Relaxed structures: In2SnBi2

In In2SnBi2, one In atom in 12 (2-fold site) was replaced by Mg, Cd or Tl. All runs used one cell of 30 atoms, in which the atoms and the lattice relaxed.

In2SnBi2 (C2/m), relaxed in PBEsol (our DFT code):
{"group": "C2/m", "cell": {"a": 9.506, "b": 5.592, "c": 11.427, "beta": 110.95}, "sites": [["Bi", "4i", 0.0506, 0.5, 0.6614], ["Bi", "4i", 0.1584, 0.5, 0.976], ["In", "4i", 0.0533, 0, 0.1471], ["In", "4i", 0.1483, 0, 0.435], ["Sn", "4i", 0.2377, 0, 0.7216]]}

In2SnBi2 (C2/m), relaxed in r2SCAN (our DFT code):
{"group": "C2/m", "cell": {"a": 9.784, "b": 5.644, "c": 11.409, "beta": 110.03}, "sites": [["Bi", "4i", 0.0552, 0.5, 0.6644], ["Bi", "4i", 0.161, 0.5, 0.982], ["In", "4i", 0.0547, 0, 0.1433], ["In", "4i", 0.1366, 0, 0.425], ["Sn", "4i", 0.24, 0, 0.709]]}

In2SnBi2 (C2/m), relaxed in HSE06 (our DFT code):
{"group": "C2/m", "cell": {"a": 9.625, "b": 5.643, "c": 11.508, "beta": 110.51}, "sites": [["Bi", "4i", 0.052, 0.5, 0.6645], ["Bi", "4i", 0.1597, 0.5, 0.9798], ["In", "4i", 0.0526, 0, 0.1463], ["In", "4i", 0.1472, 0, 0.4338], ["Sn", "4i", 0.2371, 0, 0.7193]]}

In2SnBi2 (C2/m), relaxed in LDA (CP2K):
{"group": "C2/m", "cell": {"a": 9.5, "b": 5.558, "c": 11.34, "beta": 111.31}, "sites": [["Bi", "4i", 0.0508, 0.5, 0.6622], ["Bi", "4i", 0.1593, 0.5, 0.979], ["In", "4i", 0.054, 0, 0.1465], ["In", "4i", 0.1473, 0, 0.4332], ["Sn", "4i", 0.2372, 0, 0.7186]]}

Mg substituting for In (2-fold site) in In2SnBi2 (C2/m), 1 in 12, relaxed in PBEsol (our DFT code):
30
Lattice="9.4593 0 -0.1978 -4.7296 8.403 0.0989 -3.8701 0 10.7414" pbc="T T T"
Bi 3.078 0 0.162
Bi 3.151 5.632 0.192
Bi -1.578 2.771 0.291
In 4.679 2.782 1.439
In -0.051 5.621 1.538
In -0.101 0 1.654
Sn 6.057 0 2.872
Sn 1.481 2.892 2.919
Sn -3.248 5.511 3.018
Bi 2.765 0 3.572
Bi 3.062 5.774 3.562
Bi -1.668 2.629 3.661
In 4.469 2.79 4.508
In -0.261 5.613 4.607
Mg -0.244 0 4.738
In 5.826 0 5.952
In 1.154 2.814 5.969
In -3.576 5.589 6.068
Bi 2.523 0 6.988
Bi 2.688 5.539 6.966
Bi -2.042 2.864 7.065
Sn 4.219 2.733 7.604
Sn -0.671 0 7.716
Sn -0.511 5.67 7.703
In 5.609 0 9.049
In 0.924 2.793 9.038
In -3.805 5.61 9.137
Bi 2.475 5.551 10.333
Bi 2.391 0 10.387
Bi -2.255 2.852 10.432

Mg substituting for In (2-fold site) in In2SnBi2 (C2/m), 1 in 12, relaxed in r2SCAN (our DFT code):
30
Lattice="9.6952 0 -0.1971 -4.8476 8.5608 0.0985 -3.9648 0 10.7915" pbc="T T T"
Bi 3.048 0 0.024
Bi 3.331 5.815 0.041
Bi -1.517 2.746 0.14
In 4.984 2.855 1.388
In 0.137 5.706 1.487
In -0.137 0 1.746
Sn 1.564 2.95 2.999
Sn 6.238 0 3.068
Sn -3.284 5.611 3.098
Bi 2.735 0 3.535
Bi 3.292 6.005 3.584
Bi -1.556 2.555 3.683
In 4.55 2.796 4.4
In -0.297 5.764 4.498
Mg -0.152 0 4.821
In 1.184 2.974 6.021
In 5.783 0 6.14
In -3.663 5.587 6.119
Bi 2.223 0 7.034
Bi 2.8 5.595 7.042
Bi -2.048 2.966 7.141
Sn 4.358 2.661 7.497
Sn -0.489 5.9 7.595
Sn -0.958 0 7.709
In 0.935 2.853 9.069
In 5.61 0 9.234
In -3.913 5.708 9.168
Bi 2.634 5.565 10.453
Bi 2.301 0 10.619
Bi -2.214 2.996 10.552

Mg substituting for In (2-fold site) in In2SnBi2 (C2/m), 1 in 12, relaxed in HSE06 (our DFT code):
30
Lattice="9.5897 0 -0.1502 -4.7949 8.4984 0.0751 -3.8677 0 10.8223" pbc="T T T"
Bi 3.107 0 0.092
Bi 3.221 5.696 0.148
Bi -1.574 2.802 0.223
In 4.792 2.81 1.44
In -0.003 5.688 1.516
In -0.101 0 1.704
Sn 6.174 0 2.996
Sn 1.524 2.888 2.957
Sn -3.271 5.611 3.033
Bi 2.738 0 3.648
Bi 3.191 5.919 3.601
Bi -1.604 2.579 3.676
In 4.565 2.824 4.521
In -0.229 5.674 4.596
Mg -0.227 0 4.831
In 1.227 2.902 6.018
In 5.86 0 6.107
In -3.568 5.596 6.093
Bi 2.423 0 7.085
Bi -1.998 2.908 7.15
Bi 2.797 5.59 7.075
Sn 4.331 2.71 7.655
Sn -0.464 5.788 7.73
Sn -0.743 0 7.794
In 1.001 2.835 9.113
In 5.666 0 9.237
In -3.794 5.663 9.188
Bi -2.201 2.909 10.543
Bi 2.594 5.59 10.468
Bi 2.444 0 10.597

Mg substituting for In (2-fold site) in In2SnBi2 (C2/m), 1 in 12, relaxed in LDA (CP2K):
30
Lattice="9.4559 0 -0.1973 -4.7279 8.3675 0.0987 -3.8703 0 10.6401" pbc="T T T"
Bi 3.199 5.659 0.122
Bi 3.013 0 0.167
Bi -1.529 2.709 0.22
In 4.72 2.772 1.378
In -0.008 5.595 1.477
In -0.121 0 1.707
Sn 1.516 2.902 2.897
Sn 6.005 0 2.951
Sn -3.212 5.465 2.996
Bi 3.11 5.781 3.488
Bi 2.682 0 3.576
Bi -1.617 2.587 3.587
In 4.484 2.767 4.396
In -0.244 5.6 4.494
Mg -0.3 0 4.778
In 1.198 2.861 5.899
In 5.716 0 5.996
In -3.53 5.506 5.998
Bi 2.746 5.51 6.88
Bi 2.348 0 6.976
Bi -1.982 2.858 6.979
Sn 4.254 2.662 7.45
Sn -0.474 5.706 7.548
Sn -0.792 0 7.698
In 0.937 2.799 8.923
In -3.791 5.569 9.021
In 5.549 0 9.055
Bi 2.522 5.48 10.246
Bi -2.206 2.888 10.345
Bi 2.312 0 10.381

Cd substituting for In (2-fold site) in In2SnBi2 (C2/m), 1 in 12, relaxed in PBEsol (our DFT code):
30
Lattice="9.4652 0 -0.1933 -4.7326 8.3879 0.0967 -3.8649 0 10.7471" pbc="T T T"
Bi 3.078 0 0.188
Bi 3.166 5.634 0.21
Bi -1.567 2.754 0.306
In 4.664 2.787 1.449
In -0.068 5.601 1.545
In -0.086 0 1.677
Sn 6.021 0 2.861
Sn 1.458 2.887 2.912
Sn -3.275 5.501 3.008
Bi 2.819 0 3.574
Bi 2.998 5.685 3.567
Bi -1.735 2.703 3.664
In 4.455 2.784 4.542
In -0.277 5.604 4.639
Cd -0.323 0 4.701
In 5.9 0 5.95
In 1.141 2.745 5.958
In -3.592 5.643 6.055
Bi 2.651 0 7.001
Bi 2.674 5.526 6.98
Bi -2.059 2.862 7.077
Sn 4.23 2.767 7.63
Sn -0.576 0 7.671
Sn -0.503 5.621 7.727
In 0.948 2.782 9.043
In 5.652 0 9.051
In -3.784 5.606 9.14
Bi 2.493 5.549 10.335
Bi 2.416 0 10.381
Bi -2.24 2.839 10.431

Cd substituting for In (2-fold site) in In2SnBi2 (C2/m), 1 in 12, relaxed in HSE06 (our DFT code):
30
Lattice="9.6084 0 -0.1339 -4.8042 8.4722 0.0669 -3.8545 0 10.8133" pbc="T T T"
Bi 3.104 0 0.172
Bi -1.579 2.765 0.242
Bi 3.225 5.707 0.175
In 4.75 2.813 1.47
In -0.054 5.659 1.537
In -0.084 0 1.686
Sn 6.13 0 2.973
Sn 1.493 2.916 2.973
Sn -3.311 5.556 3.04
Bi 2.872 0 3.587
Bi 3.076 5.74 3.586
Bi -1.729 2.732 3.653
In 4.557 2.801 4.58
In -0.247 5.671 4.647
Cd -0.317 0 4.734
In 1.209 2.78 6.03
In 6.021 0 6.082
In -3.595 5.692 6.097
Bi 2.694 0 7.118
Bi -2.026 2.92 7.146
Bi 2.779 5.552 7.079
Sn -0.555 0 7.713
Sn 4.359 2.773 7.682
Sn -0.445 5.699 7.749
In 1.023 2.811 9.126
In 5.791 0 9.198
In -3.782 5.661 9.193
Bi 2.609 5.586 10.486
Bi 2.493 0 10.551
Bi -2.195 2.886 10.553

Cd substituting for In (2-fold site) in In2SnBi2 (C2/m), 1 in 12, relaxed in LDA (CP2K):
30
Lattice="9.4848 0 -0.2103 -4.7424 8.3423 0.1051 -3.8947 0 10.6223" pbc="T T T"
Bi 3.207 5.653 0.146
Bi 3.031 0 0.163
Bi -1.536 2.689 0.251
In 4.699 2.77 1.389
In -0.043 5.573 1.494
In -0.083 0 1.703
Sn 6.007 0 2.904
Sn 1.471 2.893 2.895
Sn -3.271 5.449 3
Bi 2.8 0 3.528
Bi 3.018 5.663 3.501
Bi -1.724 2.68 3.606
In 4.467 2.762 4.426
In -0.275 5.58 4.532
Cd -0.326 0 4.657
In 5.862 0 5.942
In 1.127 2.724 5.883
In -3.615 5.618 5.988
Bi 2.677 5.47 6.882
Bi 2.58 0 6.957
Bi -2.065 2.872 6.987
Sn 4.246 2.722 7.462
Sn -0.654 0 7.569
Sn -0.497 5.62 7.568
In 0.92 2.769 8.91
In 5.62 0 8.991
In -3.823 5.573 9.016
Bi 2.506 5.474 10.229
Bi 2.337 0 10.316
Bi -2.237 2.869 10.334

Tl substituting for In (2-fold site) in In2SnBi2 (C2/m), 1 in 12, relaxed in PBEsol (our DFT code):
30
Lattice="9.5048 0 -0.1716 -4.7524 8.3923 0.0858 -3.8556 0 10.7727" pbc="T T T"
Bi 3.179 0 0.206
Bi 3.124 5.576 0.189
Bi -1.629 2.817 0.274
In -0.051 0 1.51
In 4.671 2.812 1.504
In -0.081 5.58 1.59
Sn 6.211 0 2.828
Sn 1.403 2.754 2.963
Sn -3.349 5.638 3.049
Bi 2.917 5.529 3.54
Bi 3.078 0 3.578
Bi -1.836 2.863 3.626
In 4.493 2.818 4.59
Tl -0.254 0 4.669
In -0.259 5.574 4.676
In 5.915 0 5.897
In 1.188 2.835 6.054
In -3.564 5.557 6.14
Bi 2.681 0 7.009
Bi 2.696 5.652 7.032
Bi -2.057 2.74 7.118
Sn 4.218 2.82 7.644
Sn -0.535 5.572 7.73
Sn -0.488 0 7.822
In 5.701 0 8.97
In 0.948 2.818 9.137
In -3.805 5.574 9.223
Bi 2.515 0 10.385
Bi 2.468 5.628 10.419
Bi -2.284 2.764 10.505

Tl substituting for In (2-fold site) in In2SnBi2 (C2/m), 1 in 12, relaxed in r2SCAN (our DFT code):
30
Lattice="9.6839 0 -0.0401 -4.842 8.503 0.02 -3.777 0 10.8929" pbc="T T T"
Bi 3.498 0 0.045
Bi -1.746 3.026 0.202
Bi 3.096 5.477 0.182
In 0.094 0 1.421
In 4.697 2.769 1.644
In -0.145 5.734 1.664
Sn 6.434 0 2.912
Sn 1.483 2.715 3.157
Sn -3.359 5.788 3.177
Bi -1.916 2.966 3.544
Bi 2.926 5.537 3.524
Bi 3.372 0 3.774
Tl -0.212 0 4.609
In 4.666 2.99 4.724
In -0.176 5.513 4.744
In 6.15 0 5.943
In 1.242 2.823 6.311
In -3.6 5.68 6.331
Bi 2.999 0 7.139
Bi -2.117 2.606 7.31
Bi 2.725 5.897 7.29
Sn 4.279 3.029 7.74
Sn -0.204 0 7.839
Sn -0.563 5.474 7.76
In 5.964 0 9.025
In 1.093 2.922 9.406
In -3.749 5.581 9.426
Bi 3.013 0 10.64
Bi 2.543 5.903 10.744
Bi -2.299 2.6 10.765

Tl substituting for In (2-fold site) in In2SnBi2 (C2/m), 1 in 12, relaxed in HSE06 (our DFT code):
30
Lattice="9.6282 0 -0.1117 -4.8141 8.4634 0.0558 -3.8359 0 10.8735" pbc="T T T"
Bi 3.252 0 0.179
Bi -1.654 2.857 0.225
Bi 3.16 5.606 0.169
In -0.024 0 1.509
In 4.724 2.828 1.548
In -0.09 5.635 1.604
Sn 6.291 0 2.903
Sn 1.447 2.776 3.032
Sn -3.367 5.687 3.088
Bi 2.955 5.551 3.536
Bi -1.859 2.912 3.592
Bi 3.187 0 3.661
Tl -0.255 0 4.711
In 4.589 2.867 4.662
In -0.225 5.596 4.718
In 6.051 0 5.991
In 1.241 2.862 6.152
In -3.574 5.601 6.208
Bi 2.761 0 7.113
Bi -2.042 2.732 7.245
Bi 2.772 5.731 7.189
Sn 4.314 2.866 7.728
Sn -0.5 5.598 7.784
Sn -0.413 0 7.921
In 5.819 0 9.084
In 1.031 2.857 9.268
In -3.783 5.607 9.324
Bi 2.65 0 10.567
Bi 2.548 5.707 10.609
Bi -2.266 2.757 10.665

Tl substituting for In (2-fold site) in In2SnBi2 (C2/m), 1 in 12, relaxed in LDA (CP2K):
30
Lattice="9.4881 0 -0.186 -4.7441 8.3443 0.093 -3.8669 0 10.6762" pbc="T T T"
Bi 3.192 0 0.175
Bi -1.635 2.818 0.245
Bi 3.11 5.527 0.152
In -0.045 0 1.504
In 4.659 2.794 1.475
In -0.085 5.55 1.568
Sn 6.192 0 2.824
Sn 1.392 2.729 2.957
Sn -3.352 5.615 3.05
Bi 3.078 0 3.543
Bi 2.901 5.487 3.489
Bi -1.843 2.857 3.582
In 4.485 2.809 4.522
Tl -0.266 0 4.613
In -0.259 5.535 4.615
In 5.917 0 5.848
In 1.168 2.805 6.004
In -3.576 5.539 6.097
Bi 2.67 0 6.941
Bi 2.674 5.627 6.969
Bi -2.07 2.718 7.062
Sn 4.195 2.814 7.531
Sn -0.549 5.53 7.624
Sn -0.483 0 7.734
In 5.657 0 8.877
In 0.929 2.81 9.049
In -3.815 5.534 9.142
Bi 2.512 0 10.316
Bi 2.434 5.616 10.341
Bi -2.31 2.729 10.434
